Orthorhombic Ni6AuCu2Sn3 from first principles

The starting structure is that of Ni2CuSn (Fm-3m), with 1/3 of the Cu replaced by Au in one ordered arrangement.

Structure relaxed by PBEsol in the program VASP. Relaxed separately: the machine-learned potential MACE-MPA-0.

Computing times, on virtual CPUs of a shared server
Method | k-points | One run
PBEsol (VASP) | 8×8×8 | 3.5 min on 8 CPUs
r2SCAN (VASP) | 8×8×8 | 4.1 min on 16 CPUs
MACE-MPA-0 | n/a | under 1 s on 1 CPU
One run is the wall time to compute the 12-atom cell from scratch, at fixed geometry with those k-points, plus any analysis of its bands, orbitals and charges, which differs between methods.

The density of states is a broadened average over interpolated bands, and can be 20% or more from the value at the Fermi level itself. The properties listed below are for a state with no moment on Ni.

Orthorhombic, Immm (No. 71), with a = 4.021 Å, b = 6.576 Å, c = 12.084 Å
Ni 4h (0, 0.235, 1/2), 8l (0, 0.257, 0.1702)
Cu 4i (0, 0, 0.3318)
Sn 2d (0, 1/2, 0), 4j (1/2, 0, 0.1675)
Au 2a (0, 0, 0)

Property | PBEsol | MACE-MPA-0
Formation energy (eV/atom) | −0.171 | −0.128
Volume per atom (Å³) | 13.31 | 13.85
Bulk modulus (GPa) | n/a | 151
Density of states within 0.4 eV of E_F (states/eV per atom) | 0.54 | n/a

It has no band gap in PBEsol, and the states at the Fermi level are mainly Ni d.

At 0 K, MACE-MPA-0 finds no imaginary vibration in a supercell of 48 atoms.